Relaxed structures: Ag2CdSnS3Se

In Ag2CdSnS3Se, every Ag atom was replaced by Li, K or Au. Each began in the structure of Ag2CdSnS3Se, and the atoms and the lattice relaxed within its symmetry.

Ag2CdSnS3Se (Cm), relaxed in vdW-DF3-opt1 (Quantum ESPRESSO):
{"group": "Cm", "cell": {"a": 8.232, "b": 8.099, "c": 7.207, "beta": 124.48}, "sites": [["Ag", "4b", 0.496, 0.2689, 0.9987], ["Cd", "2a", 0.0109, 0.5, 0.518], ["S", "2a", 0.1347, 0, 0.2755], ["S", "4b", 0.1302, 0.2406, 0.7621], ["Se", "2a", 0.1345, 0.5, 0.2497], ["Sn", "2a", 0.011, 0, 0.5132]]}

Ag2CdSnS3Se (Cm), relaxed in HISS (our DFT code):
{"group": "Cm", "cell": {"a": 8.222, "b": 8.126, "c": 7.305, "beta": 124.04}, "sites": [["Ag", "4b", 0.0006, 0.2352, 0.0009], ["Cd", "2a", 0.0058, 0.5, 0.5177], ["S", "2a", 0.1319, 0, 0.2822], ["S", "4b", 0.1259, 0.237, 0.7496], ["Se", "2a", 0.1423, 0.5, 0.2638], ["Sn", "2a", 0.0106, 0, 0.5133]]}

Li2CdSnS3Se (Cm), relaxed in PBEsol (our DFT code):
{"group": "Cm", "cell": {"a": 8.077, "b": 8.0, "c": 6.966, "beta": 125.25}, "sites": [["Cd", "2a", 0.0063, 0.5, 0.5192], ["Li", "4b", 0.0007, 0.2364, 0.0008], ["S", "2a", 0.1232, 0, 0.2591], ["S", "4b", 0.1374, 0.239, 0.7729], ["Se", "2a", 0.1274, 0.5, 0.2398], ["Sn", "2a", 0.0102, 0, 0.5125]]}

Li2CdSnS3Se (Cm), relaxed in r2SCAN (our DFT code):
{"group": "Cm", "cell": {"a": 8.132, "b": 8.066, "c": 7.013, "beta": 125.2}, "sites": [["Cd", "2a", 0.0054, 0.5, 0.5185], ["Li", "4b", 0.0011, 0.2374, 0.0014], ["S", "2a", 0.1214, 0, 0.26], ["S", "4b", 0.1364, 0.2374, 0.7703], ["Se", "2a", 0.131, 0.5, 0.243], ["Sn", "2a", 0.0106, 0, 0.5129]]}

Li2CdSnS3Se (Cm), relaxed in vdW-DF3-opt1 (Quantum ESPRESSO):
{"group": "Cm", "cell": {"a": 8.1, "b": 8.027, "c": 6.936, "beta": 125.54}, "sites": [["Cd", "2a", 0.0067, 0.5, 0.5195], ["Li", "4b", 0.0006, 0.2365, 0.0006], ["S", "2a", 0.1211, 0, 0.2555], ["S", "4b", 0.1393, 0.2386, 0.7767], ["Se", "2a", 0.1258, 0.5, 0.236], ["Sn", "2a", 0.0101, 0, 0.5124]]}

K2CdSnS3Se (Cm), unstable to distortion according to a learned potential, relaxed in PBEsol (our DFT code):
{"group": "Cm", "cell": {"a": 7.957, "b": 8.054, "c": 7.335, "beta": 105.73}, "sites": [["Cd", "2a", 0.0283, 0.5, 0.5085], ["K", "4b", 0.4223, 0.2479, 0.044], ["S", "2a", 0.2185, 0, 0.285], ["S", "4b", 0.0885, 0.2394, 0.7079], ["Se", "2a", 0.2351, 0.5, 0.2743], ["Sn", "2a", 0.04, 0, 0.5063]]}

K2CdSnS3Se (Cm), unstable to distortion according to a learned potential, relaxed in r2SCAN (our DFT code):
{"group": "Cm", "cell": {"a": 8.023, "b": 8.129, "c": 7.39, "beta": 105.72}, "sites": [["Cd", "2a", 0.0291, 0.5, 0.51], ["K", "4b", 0.422, 0.2469, 0.0437], ["S", "2a", 0.2182, 0, 0.2871], ["S", "4b", 0.0879, 0.2369, 0.706], ["Se", "2a", 0.2367, 0.5, 0.2761], ["Sn", "2a", 0.0397, 0, 0.5053]]}

K2CdSnS3Se (Cm), unstable to distortion according to a learned potential, relaxed in vdW-DF3-opt1 (Quantum ESPRESSO):
{"group": "Cm", "cell": {"a": 7.95, "b": 8.045, "c": 7.28, "beta": 105.66}, "sites": [["Cd", "2a", 0.0282, 0.5, 0.5089], ["K", "4b", 0.422, 0.2458, 0.0456], ["S", "2a", 0.2177, 0, 0.2797], ["S", "4b", 0.0895, 0.2389, 0.7113], ["Se", "2a", 0.2344, 0.5, 0.2701], ["Sn", "2a", 0.0399, 0, 0.5055]]}

Au2CdSnS3Se (Cm), relaxed in PBEsol (our DFT code) (doubtful: two programs disagree under PBEsol):
{"group": "Cm", "cell": {"a": 8.337, "b": 8.121, "c": 6.96, "beta": 125.71}, "sites": [["Au", "4b", 0.45, 0.3035, 0.0035], ["Cd", "2a", 0.0753, 0.5, 0.5392], ["S", "2a", 0.1766, 0, 0.2889], ["S", "4b", 0.1145, 0.2376, 0.7636], ["Se", "2a", 0.1427, 0.5, 0.219], ["Sn", "2a", 0.0197, 0, 0.4968]]}

Au2CdSnS3Se (Cm), relaxed in r2SCAN (our DFT code) (doubtful: two programs disagree under PBEsol):
{"group": "Cm", "cell": {"a": 8.4, "b": 8.177, "c": 7.219, "beta": 125.14}, "sites": [["Au", "4b", 0.4238, 0.3124, 0.9852], ["Cd", "2a", 0.0496, 0, 0.4747], ["S", "2a", 0.3836, 0.5, 0.7095], ["S", "4b", 0.3669, 0.2392, 0.2528], ["Se", "2a", 0.4257, 0, 0.7668], ["Sn", "2a", 0.0251, 0.5, 0.495]]}

Au2CdSnS3Se (Cm), relaxed in vdW-DF3-opt1 (Quantum ESPRESSO):
{"group": "Cm", "cell": {"a": 8.406, "b": 8.133, "c": 6.979, "beta": 125.94}, "sites": [["Au", "4b", 0.4459, 0.3042, 0.0077], ["Cd", "2a", 0.0824, 0.5, 0.5388], ["S", "2a", 0.1815, 0, 0.2914], ["S", "4b", 0.1103, 0.2377, 0.7606], ["Se", "2a", 0.145, 0.5, 0.2156], ["Sn", "2a", 0.0222, 0, 0.4955]]}

Au2CdSnS3Se (Cm), relaxed in HISS (our DFT code):
{"group": "Cm", "cell": {"a": 8.296, "b": 8.112, "c": 7.265, "beta": 124.39}, "sites": [["Au", "4b", 0.4275, 0.3064, 0.9833], ["Cd", "2a", 0.0433, 0, 0.4855], ["S", "2a", 0.3755, 0.5, 0.7095], ["S", "4b", 0.3752, 0.2395, 0.2569], ["Se", "2a", 0.4211, 0, 0.7576], ["Sn", "2a", 0.0201, 0.5, 0.4891]]}

Au2CdSnS3Se (Cm), held on the lattice of Ag2CdSnS3Se, relaxed in HSE06 (our DFT code) (doubtful: two programs disagree under PBEsol):
{"group": "Cm", "cell": {"a": 8.272, "b": 8.175, "c": 7.324, "beta": 124.16}, "sites": [["Au", "4b", 0.4424, 0.3087, 0.015], ["Cd", "2a", 0.06, 0.5, 0.5177], ["S", "2a", 0.1657, 0, 0.2856], ["S", "4b", 0.1189, 0.2397, 0.7455], ["Se", "2a", 0.1641, 0.5, 0.2424], ["Sn", "2a", 0.0311, 0, 0.5111]]}

Au2CdSnS3Se (Cm), held on the lattice of Ag2CdSnS3Se, relaxed in PBEsol (our DFT code) (doubtful: two programs disagree under PBEsol):
{"group": "Cm", "cell": {"a": 8.214, "b": 8.097, "c": 7.177, "beta": 124.64}, "sites": [["Au", "4b", 0.4519, 0.3032, 0.0076], ["Cd", "2a", 0.0652, 0.5, 0.5295], ["S", "2a", 0.1701, 0, 0.2838], ["S", "4b", 0.1169, 0.2396, 0.7587], ["Se", "2a", 0.1469, 0.5, 0.228], ["Sn", "2a", 0.0235, 0, 0.504]]}

Au2CdSnS3Se (Cm), held on the lattice of Ag2CdSnS3Se, relaxed in r2SCAN (our DFT code) (doubtful: two programs disagree under PBEsol):
{"group": "Cm", "cell": {"a": 8.257, "b": 8.145, "c": 7.295, "beta": 124.21}, "sites": [["Au", "4b", 0.4389, 0.3123, 0.0136], ["Cd", "2a", 0.0681, 0.5, 0.5224], ["S", "2a", 0.1712, 0, 0.2854], ["S", "4b", 0.1161, 0.2398, 0.7481], ["Se", "2a", 0.1626, 0.5, 0.2383], ["Sn", "2a", 0.0315, 0, 0.5085]]}

Au2CdSnS3Se (Cm), held on the lattice of Ag2CdSnS3Se, relaxed in vdW-DF3-opt1 (Quantum ESPRESSO):
{"group": "Cm", "cell": {"a": 8.232, "b": 8.1, "c": 7.207, "beta": 124.49}, "sites": [["Au", "4b", 0.4472, 0.3043, 0.0112], ["Cd", "2a", 0.072, 0.5, 0.5289], ["S", "2a", 0.1748, 0, 0.2856], ["S", "4b", 0.1126, 0.24, 0.7558], ["Se", "2a", 0.1502, 0.5, 0.2256], ["Sn", "2a", 0.0267, 0, 0.5037]]}
